Monoclinic Mg2Mn9ZnO16 from first principles

The starting structure is that of Mn9Zn3O16 (P-4m2), with the Zn on one of its sites replaced by Mg.

Method
VASP relaxed the atoms and the lattice in PBE+U, with PBE PAW potentials (O, Mg, Mn_pv, Zn), a 520 eV cutoff, Gaussian smearing of 0.05 eV, U = 3.9 eV on Mn d and 4×4×3 k-points along the computed cell's own vectors. r2SCAN was run once at that geometry, with no U, from the same starting spins. The spins are collinear and spin–orbit coupling is left out, so no moment has an orbital part. An atom's moment is the part within a sphere round it, so the atoms' moments needn't add up to the cell's. In a test, such moments on V to Ni lay typically 0.2 to 0.4 μB from measured ordered moments. In a test, a search of spin orders like the one below ended with antiparallel spins for three in four known antiferromagnets, and with parallel ones for seven in eight ferromagnets.

Computing times, on virtual CPUs of a shared server
Method | k-points | Work | Runs | Total CPU time
PBE+U (VASP) | 4×4×3 | 1 cell of 28 atoms, relaxed | 6 | 3.5 h
r2SCAN (VASP) | 4×4×3 | 1 cell of 28 atoms, fixed geometry | 1 | 74 min
A total includes any relaxation, mostly from another method's geometry, and further runs for band edges, spin states, other properties or references, whose cells and meshes can differ.

The relaxed crystal lies within 0.1 Å of the higher symmetry C222. In a test of crystals so near a higher symmetry, about one in twenty had stopped over 1 meV per atom short of its minimum. The PBE+U formation energy is against the pure elements, each relaxed by the same method but with no U on Mn. It includes the fitted corrections of Wang et al. (2021) that the Materials Project uses: −0.687 eV for each O and −1.668 eV for each Mn. In a test on known compounds, such values lay typically 0.05 eV per atom from measured enthalpies, and over 0.18 in one case of ten. It doesn't show whether the crystal is stable against other compounds.

Structure
The crystal is monoclinic, C2 (No. 5), with a = 8.263 Å, b = 8.192 Å, c = 9.463 Å, β = 90.0°. These and the sites are of the conventional cell, and the computed one has 28 atoms.

Element | Site | Position | Spin moment in PBE+U (μB) | Spin moment in r2SCAN (μB)
O | 4c | 0.1142, 0.1136, 0.8789 | 0.04 | 0.05
O | 4c | 0.1124, 0.6132, 0.3795 | 0.04 | 0.05
O | 4c | 0.3598, 0.1387, 0.1352 | 0.04 | 0.06
O | 4c | 0.1370, 0.1365, 0.3718 | 0.04 | 0.05
O | 4c | 0.1387, 0.3620, 0.1349 | −0.03 | −0.03
O | 4c | 0.3626, 0.3635, 0.3719 | −0.04 | −0.05
O | 4c | 0.1122, 0.8854, 0.1212 | −0.03 | −0.04
O | 4c | 0.1126, 0.3868, 0.6209 | −0.04 | −0.05
Mg | 4c | 0.2504, 0.2499, 0.7486 | 0.00 | 0.00
Mn | 4c | 0.1232, 0.1240, 0.1276 | 3.88 | 3.76
Mn | 4c | 0.3751, 0.1249, 0.3772 | 3.85 | 3.72
Mn | 4c | 0.3749, 0.3756, 0.1265 | −3.82 | −3.68
Mn | 4c | 0.1247, 0.3752, 0.3768 | −3.84 | −3.71
Mn | 2a | 0, 0.5013, 0 | 4.55 | 4.42
Zn | 2b | 0, 1.0000, 1/2 | 0.00 | 0.00

Results
Net spin moment of the 28-atom cell: PBE+U gives 5.00 μB, r2SCAN gives 5.00 μB
Formation energy: PBE+U gives −2.183 eV/atom
Volume: PBE+U gives 11.44 Å³ per atom

In PBE+U the state given has antiparallel spins that don't cancel, and a gap at the computed k-points. Its spins started with sizes of 5 μB on Mn. The crystal was first relaxed from a start with parallel spins, and two other patterns of signs were then tried at that geometry. The lower lay 32 meV per atom of Mn below the first state, so it was relaxed in its turn and is the one given. The first had parallel spins, with a net moment of 37.00 μB for this cell. An order that wasn't tried may lie lower. The relaxation kept the symmetry of the atoms and their starting spins. Any distortions of under 0.02 Å were then averaged out. The crystal started in the space group P-4m2 and ended in C2. That change may belong to this one state at 0 K, and need not be seen in a sample.